Relaxed structures: BaMgAuAg

In BaMgAuAg, every Ba atom was replaced by Sr or La. Each began in the structure of BaMgAuAg, and the atoms and the lattice relaxed within its symmetry.

BaMgAuAg (R3m), relaxed in LDA (GPAW):
{"group": "R3m", "cell": {"a": 4.667, "c": 16.372}, "sites": [["Ag", "3a", 0, 0, 0.1989], ["Au", "3a", 0, 0, 0.7998], ["Ba", "3a", 0, 0, 0.9995], ["Mg", "3a", 0, 0, 0.4948]]}

BaMgAuAg (R3m), relaxed in MS-PBEl (VASP):
{"group": "R3m", "cell": {"a": 4.777, "c": 17.054}, "sites": [["Ag", "3a", 0, 0, 0.8039], ["Au", "3a", 0, 0, 0.1976], ["Ba", "3a", 0, 0, 0.0003], ["Mg", "3a", 0, 0, 0.5052]]}

BaMgAuAg (R3m), relaxed in LAK (VASP):
{"group": "R3m", "cell": {"a": 4.88, "c": 17.068}, "sites": [["Ag", "3a", 0, 0, 0.7976], ["Au", "3a", 0, 0, 0.2031], ["Ba", "3a", 0, 0, 0.0004], ["Mg", "3a", 0, 0, 0.5059]]}

BaMgAuAg (R3m), relaxed in HSEsol (our DFT code):
{"group": "R3m", "cell": {"a": 4.754, "c": 16.673}, "sites": [["Ag", "3a", 0, 0, 0.8031], ["Au", "3a", 0, 0, 0.1974], ["Ba", "3a", 0, 0, 0.0001], ["Mg", "3a", 0, 0, 0.5064]]}

BaMgAuAg (R3m), relaxed in HSE06 (our DFT code):
{"group": "R3m", "cell": {"a": 4.81, "c": 16.947}, "sites": [["Ag", "3a", 0, 0, 0.1974], ["Au", "3a", 0, 0, 0.8024], ["Ba", "3a", 0, 0, 0.0001], ["Mg", "3a", 0, 0, 0.4932]]}

SrMgAuAg (R3m), relaxed in LDA (GPAW):
{"group": "R3m", "cell": {"a": 4.618, "c": 15.379}, "sites": [["Ag", "3a", 0, 0, 0.2034], ["Au", "3a", 0, 0, 0.796], ["Mg", "3a", 0, 0, 0.4941], ["Sr", "3a", 0, 0, 0.9995]]}

SrMgAuAg (R3m), relaxed in MS-PBEl (VASP):
{"group": "R3m", "cell": {"a": 4.717, "c": 16.197}, "sites": [["Ag", "3a", 0, 0, 0.7999], ["Au", "3a", 0, 0, 0.2006], ["Mg", "3a", 0, 0, 0.5061], ["Sr", "3a", 0, 0, 0.0004]]}

SrMgAuAg (R3m), relaxed in LAK (VASP):
{"group": "R3m", "cell": {"a": 4.798, "c": 15.992}, "sites": [["Ag", "3a", 0, 0, 0.7924], ["Au", "3a", 0, 0, 0.2065], ["Mg", "3a", 0, 0, 0.508], ["Sr", "3a", 0, 0, 0]]}

SrMgAuAg (R3m), relaxed in HSEsol (our DFT code):
{"group": "R3m", "cell": {"a": 4.7, "c": 15.729}, "sites": [["Ag", "3a", 0, 0, 0.2018], ["Au", "3a", 0, 0, 0.7985], ["Mg", "3a", 0, 0, 0.4929], ["Sr", "3a", 0, 0, 0.9998]]}

LaMgAuAg (R3m), relaxed in LDA (GPAW):
{"group": "R3m", "cell": {"a": 4.684, "c": 13.997}, "sites": [["Ag", "3a", 0, 0, 0.2166], ["Au", "3a", 0, 0, 0.7826], ["La", "3a", 0, 0, 0.9996], ["Mg", "3a", 0, 0, 0.4942]]}

LaMgAuAg (R3m), relaxed in MS-PBEl (VASP):
{"group": "R3m", "cell": {"a": 4.775, "c": 14.324}, "sites": [["Ag", "3a", 0, 0, 0.2152], ["Au", "3a", 0, 0, 0.7844], ["La", "3a", 0, 0, 0.9998], ["Mg", "3a", 0, 0, 0.4936]]}

LaMgAuAg (R3m), relaxed in LAK (VASP):
{"group": "R3m", "cell": {"a": 4.883, "c": 14.586}, "sites": [["Ag", "3a", 0, 0, 0.7804], ["Au", "3a", 0, 0, 0.2159], ["La", "3a", 0, 0, 0.9995], ["Mg", "3a", 0, 0, 0.5112]]}

LaMgAuAg (R3m), relaxed in HSEsol (our DFT code):
{"group": "R3m", "cell": {"a": 4.765, "c": 14.119}, "sites": [["Ag", "3a", 0, 0, 0.7843], ["Au", "3a", 0, 0, 0.2159], ["La", "3a", 0, 0, 0.0004], ["Mg", "3a", 0, 0, 0.5065]]}

LaMgAuAg (R3m), relaxed in HSE06 (our DFT code):
{"group": "R3m", "cell": {"a": 4.817, "c": 14.278}, "sites": [["Ag", "3a", 0, 0, 0.2163], ["Au", "3a", 0, 0, 0.784], ["La", "3a", 0, 0, 0.9997], ["Mg", "3a", 0, 0, 0.4931]]}
